Relaxed structures: CsAcSSe

Films of CsAcSSe with (11-20) faces were cut to different thicknesses. Each has the bulk's composition, and bare surfaces. Indices refer to the conventional cell of the ordered crystal (R3m). The in-plane lattice was held at the bulk's, and all atoms relaxed.

CsAcSSe (R3m), relaxed in HSE06 (VASP):
{"group": "R3m", "cell": {"a": 4.516, "c": 25.152}, "sites": [["Ac", "3a", 0, 0, 0.8348], ["Cs", "3a", 0, 0, 0], ["S", "3a", 0, 0, 0.2281], ["Se", "3a", 0, 0, 0.4325]]}

CsAcSSe (R3m), relaxed in PBEsol (VASP):
{"group": "R3m", "cell": {"a": 4.468, "c": 24.725}, "sites": [["Ac", "3a", 0, 0, 0.835], ["Cs", "3a", 0, 0, 0.9995], ["S", "3a", 0, 0, 0.229], ["Se", "3a", 0, 0, 0.4318]]}

The (11-20) surface of CsAcSSe (R3m), 4.5 Å film, relaxed in HSE06 (VASP):
8
Lattice="8.7791 0.0149 0 -2.3361 7.4656 0 0 0 15.2336" pbc="T T F"
Cs -1.076 3.939 6.098
Se 0.166 7.297 6.357
S 4.52 4.972 6.453
Ac 3.606 2.442 7.348
Ac 2.438 6.175 7.886
S 5.688 1.24 8.781
Se 1.334 3.565 8.876
Cs 0.092 0.207 9.135

The (11-20) surface of CsAcSSe (R3m), 4.5 Å film, relaxed in PBEsol (VASP):
8
Lattice="8.6359 -0.0003 0 -2.3109 7.3849 0 0 0 15.2336" pbc="T T F"
Cs -1.13 3.777 6.352
Se 0.22 7.069 6.41
S 4.461 5.121 6.702
Ac 3.515 2.46 7.063
Ac 2.36 6.152 8.171
S 5.616 1.429 8.531
Se 1.376 3.376 8.824
Cs 0.025 0.085 8.882

The (11-20) surface of CsAcSSe (R3m), 4.5 Å film, relaxed in r2SCAN (VASP):
8
Lattice="8.7932 0.0159 0 -2.339 7.4749 0 0 0 15.2336" pbc="T T F"
Cs -1.127 3.829 6.279
Se 0.228 7.208 6.379
S 4.54 5.147 6.634
Ac 3.589 2.491 7.14
Ac 2.419 6.228 8.093
S 5.71 1.41 8.599
Se 1.397 3.471 8.854
Cs 0.042 0.092 8.954

The (11-20) surface of CsAcSSe (R3m), 6.7 Å film, relaxed in HSE06 (VASP):
12
Lattice="8.7791 0.0149 0 -2.3361 7.4656 0 0 0 17.4673" pbc="T T F"
Cs -1.179 4.127 6.165
Se 0.502 7.063 6.473
S 4.364 5.131 6.627
Ac 3.58 2.446 6.731
S 5.495 1.709 8.734
Se 1.445 3.184 8.734
Ac 2.514 6.183 8.734
Cs 6.437 7.358 8.734
Ac 3.58 2.446 10.736
S 4.364 5.131 10.84
Se 0.502 7.063 10.994
Cs -1.179 4.127 11.302

The (11-20) surface of CsAcSSe (R3m), 6.7 Å film, relaxed in PBEsol (VASP):
12
Lattice="8.6359 -0.0003 0 -2.3109 7.3849 0 0 0 17.4673" pbc="T T F"
Cs -1.168 4.034 6.264
Se 0.464 6.967 6.521
Ac 3.515 2.42 6.729
S 4.298 5.091 6.651
S 5.418 1.721 8.734
Se 1.411 3.146 8.734
Ac 2.476 6.127 8.734
Cs 6.309 7.263 8.734
Ac 3.515 2.42 10.738
S 4.298 5.091 10.816
Se 0.464 6.967 10.947
Cs -1.168 4.034 11.203

The (11-20) surface of CsAcSSe (R3m), 6.7 Å film, relaxed in r2SCAN (VASP):
12
Lattice="8.7932 0.0159 0 -2.339 7.4749 0 0 0 17.4673" pbc="T T F"
Cs -1.177 4.09 6.217
Se 0.497 7.075 6.479
S 4.371 5.154 6.624
Ac 3.588 2.458 6.715
S 5.517 1.737 8.734
Se 1.452 3.19 8.734
Ac 2.518 6.203 8.734
Cs 6.436 7.361 8.734
Ac 3.588 2.458 10.752
S 4.371 5.154 10.843
Se 0.497 7.075 10.988
Cs -1.177 4.09 11.251

The (11-20) surface of CsAcSSe (R3m), 8.9 Å film, relaxed in HSE06 (VASP):
16
Lattice="8.7791 0.0149 0 -2.3361 7.4656 0 0 0 19.7009" pbc="T T F"
Cs -1.122 4.07 6.143
Se 0.461 7.098 6.389
S 4.433 5.165 6.643
Ac 3.61 2.464 6.857
Ac 2.466 6.197 8.51
Cs 6.394 7.44 8.602
S 5.472 1.66 8.789
Se 1.495 3.223 8.755
S 4.304 5.393 10.912
Se 0.327 6.956 10.946
Cs 7.563 3.707 11.099
Ac 3.634 2.464 11.191
Ac 2.442 6.197 12.844
S 5.601 1.433 13.058
Se 1.629 3.365 13.312
Cs 0.046 0.337 13.558

The (11-20) surface of CsAcSSe (R3m), 8.9 Å film, relaxed in PBEsol (VASP):
16
Lattice="8.6359 -0.0003 0 -2.3109 7.3849 0 0 0 19.7009" pbc="T T F"
Cs -1.122 3.958 6.294
Se 0.405 6.992 6.478
S 4.37 5.121 6.698
Ac 3.535 2.437 6.839
Ac 2.431 6.143 8.554
Cs 6.27 7.348 8.645
S 5.405 1.676 8.762
Se 1.474 3.179 8.775
S 4.249 5.368 10.939
Se 0.318 6.872 10.926
Ac 3.587 2.45 11.147
Cs 7.425 3.656 11.056
Ac 2.38 6.129 12.862
S 5.526 1.429 13.003
Se 1.56 3.3 13.223
Cs 0.034 0.265 13.407

The (11-20) surface of CsAcSSe (R3m), 8.9 Å film, relaxed in r2SCAN (VASP):
16
Lattice="8.7932 0.0159 0 -2.339 7.4749 0 0 0 19.7009" pbc="T T F"
Cs -1.13 4.019 6.217
Se 0.448 7.099 6.409
S 4.44 5.187 6.645
Ac 3.61 2.474 6.823
Ac 2.476 6.22 8.519
Cs 6.4 7.447 8.622
S 5.496 1.691 8.761
Se 1.511 3.23 8.756
S 4.327 5.429 10.94
Se 0.341 6.967 10.945
Cs 7.569 3.71 11.079
Ac 3.646 2.483 11.182
Ac 2.441 6.212 12.878
S 5.61 1.45 13.056
Se 1.618 3.362 13.292
Cs 0.039 0.281 13.484
